Relaxed structures: La2AuCu2

In La2AuCu2, one Cu atom in 12 was replaced by Co, Zn or Cd. All runs used one cell of 30 atoms, in which the atoms and the lattice relaxed.

La2AuCu2 (P4/mbm), relaxed in r2SCAN:
{"group": "P4/mbm", "cell": {"a": 7.611, "c": 3.932}, "sites": [["Au", "2b", 0, 0, 0.5], ["Cu", "4h", 0.1141, 0.3859, 0.5], ["La", "4g", 0.1835, 0.6835, 0]]}

La2AuCu2 (P4/mbm), relaxed in PBEsol (doubtful: it relaxed to a cell whose proportions differ from the given one's by over 8%):
{"group": "P4/mbm", "cell": {"a": 7.285, "c": 4.077}, "sites": [["Au", "2b", 0, 0, 0.5], ["Cu", "4h", 0.1193, 0.3807, 0.5], ["La", "4g", 0.179, 0.679, 0]]}

Co substituting for Cu in La2AuCu2 (P4/mbm), 1 in 12, relaxed in r2SCAN:
{"group": "Amm2", "cell": {"a": 11.757, "b": 10.749, "c": 10.7}, "sites": [["Au", "4d", 0, 0.2416, 0.2478], ["Au", "8f", 0.333, 0.2496, 0.2479], ["Co", "2a", 0, 0, 0.8771], ["Cu", "2a", 0, 0, 0.1127], ["Cu", "4c", 0.3358, 0, 0.114], ["Cu", "4c", 0.3375, 0, 0.8852], ["Cu", "4d", 0, 0.1141, 0.4968], ["Cu", "8f", 0.3282, 0.1144, 0.5087], ["La", "2b", 0.5, 0, 0.3225], ["La", "2b", 0.5, 0, 0.6837], ["La", "4c", 0.1552, 0, 0.6933], ["La", "4c", 0.1692, 0, 0.3168], ["La", "4e", 0.5, 0.1859, 0.9994], ["La", "8f", 0.1627, 0.1787, 0.9928]]}

Co substituting for Cu in La2AuCu2 (P4/mbm), 1 in 12, relaxed in PBEsol:
{"group": "Amm2", "cell": {"a": 11.882, "b": 10.46, "c": 10.396}, "sites": [["Au", "4d", 0, 0.2431, 0.2472], ["Au", "8f", 0.333, 0.2491, 0.2498], ["Co", "2a", 0, 0, 0.8748], ["Cu", "2a", 0, 0, 0.1162], ["Cu", "4c", 0.335, 0, 0.1169], ["Cu", "4c", 0.3369, 0, 0.8813], ["Cu", "4d", 0, 0.1174, 0.4968], ["Cu", "8f", 0.3285, 0.1177, 0.5073], ["La", "2b", 0.5, 0, 0.3244], ["La", "2b", 0.5, 0, 0.6804], ["La", "4c", 0.1555, 0, 0.6903], ["La", "4c", 0.1688, 0, 0.319], ["La", "4e", 0.5, 0.1834, 0.9997], ["La", "8f", 0.1627, 0.1768, 0.9933]]}

Zn substituting for Cu in La2AuCu2 (P4/mbm), 1 in 12, relaxed in r2SCAN:
{"group": "Amm2", "cell": {"a": 11.992, "b": 10.664, "c": 10.744}, "sites": [["Au", "4d", 0, 0.2465, 0.7507], ["Au", "8f", 0.3343, 0.2499, 0.2521], ["Cu", "2a", 0, 0, 0.1143], ["Cu", "4c", 0.3321, 0, 0.8858], ["Cu", "4c", 0.3326, 0, 0.1158], ["Cu", "4d", 0, 0.1149, 0.5028], ["Cu", "8f", 0.336, 0.1149, 0.4951], ["La", "2b", 0.5, 0, 0.3144], ["La", "2b", 0.5, 0, 0.6823], ["La", "4c", 0.1645, 0, 0.3173], ["La", "4c", 0.1738, 0, 0.6785], ["La", "4e", 0.5, 0.181, 0.0003], ["La", "8f", 0.1691, 0.184, 0.0038], ["Zn", "2a", 0, 0, 0.8825]]}

Zn substituting for Cu in La2AuCu2 (P4/mbm), 1 in 12, relaxed in PBEsol:
{"group": "Amm2", "cell": {"a": 12.4, "b": 10.225, "c": 10.275}, "sites": [["Au", "4d", 0, 0.2497, 0.7507], ["Au", "8f", 0.3343, 0.2495, 0.7503], ["Cu", "2a", 0, 0, 0.119], ["Cu", "4c", 0.3328, 0, 0.1214], ["Cu", "4c", 0.3332, 0, 0.8812], ["Cu", "4d", 0, 0.1203, 0.5031], ["Cu", "8f", 0.3358, 0.1201, 0.4961], ["La", "2b", 0.5, 0, 0.3194], ["La", "2b", 0.5, 0, 0.6784], ["La", "4c", 0.1645, 0, 0.3218], ["La", "4c", 0.1736, 0, 0.6744], ["La", "4e", 0.5, 0.1775, 0.0012], ["La", "8f", 0.1693, 0.1799, 0.0032], ["Zn", "2a", 0, 0, 0.8772]]}

Cd substituting for Cu in La2AuCu2 (P4/mbm), 1 in 12, relaxed in r2SCAN:
{"group": "Amm2", "cell": {"a": 12.152, "b": 10.64, "c": 10.754}, "sites": [["Au", "4d", 0, 0.2432, 0.2404], ["Au", "8f", 0.3353, 0.2498, 0.255], ["Cd", "2a", 0, 0, 0.8697], ["Cu", "2a", 0, 0, 0.1181], ["Cu", "4c", 0.3292, 0, 0.1181], ["Cu", "4c", 0.3325, 0, 0.8878], ["Cu", "4d", 0, 0.114, 0.5157], ["Cu", "8f", 0.3407, 0.1157, 0.4881], ["La", "2b", 0.5, 0, 0.3104], ["La", "2b", 0.5, 0, 0.6818], ["La", "4c", 0.1607, 0, 0.3206], ["La", "4c", 0.1885, 0, 0.6731], ["La", "4e", 0.5, 0.1788, 0.0033], ["La", "8f", 0.1721, 0.1861, 0.0074]]}

Cd substituting for Cu in La2AuCu2 (P4/mbm), 1 in 12, relaxed in PBEsol:
{"group": "Amm2", "cell": {"a": 12.439, "b": 10.284, "c": 10.329}, "sites": [["Au", "4d", 0, 0.2404, 0.2462], ["Au", "8f", 0.3358, 0.2487, 0.7512], ["Cd", "2a", 0, 0, 0.867], ["Cu", "2a", 0, 0, 0.1217], ["Cu", "4c", 0.3309, 0, 0.1229], ["Cu", "4c", 0.3333, 0, 0.8839], ["Cu", "4d", 0, 0.1192, 0.5115], ["Cu", "8f", 0.3394, 0.1199, 0.4907], ["La", "2b", 0.5, 0, 0.3153], ["La", "2b", 0.5, 0, 0.6787], ["La", "4c", 0.1623, 0, 0.3238], ["La", "4c", 0.1852, 0, 0.67], ["La", "4e", 0.5, 0.1766, 0.003], ["La", "8f", 0.1723, 0.1827, 0.0068]]}
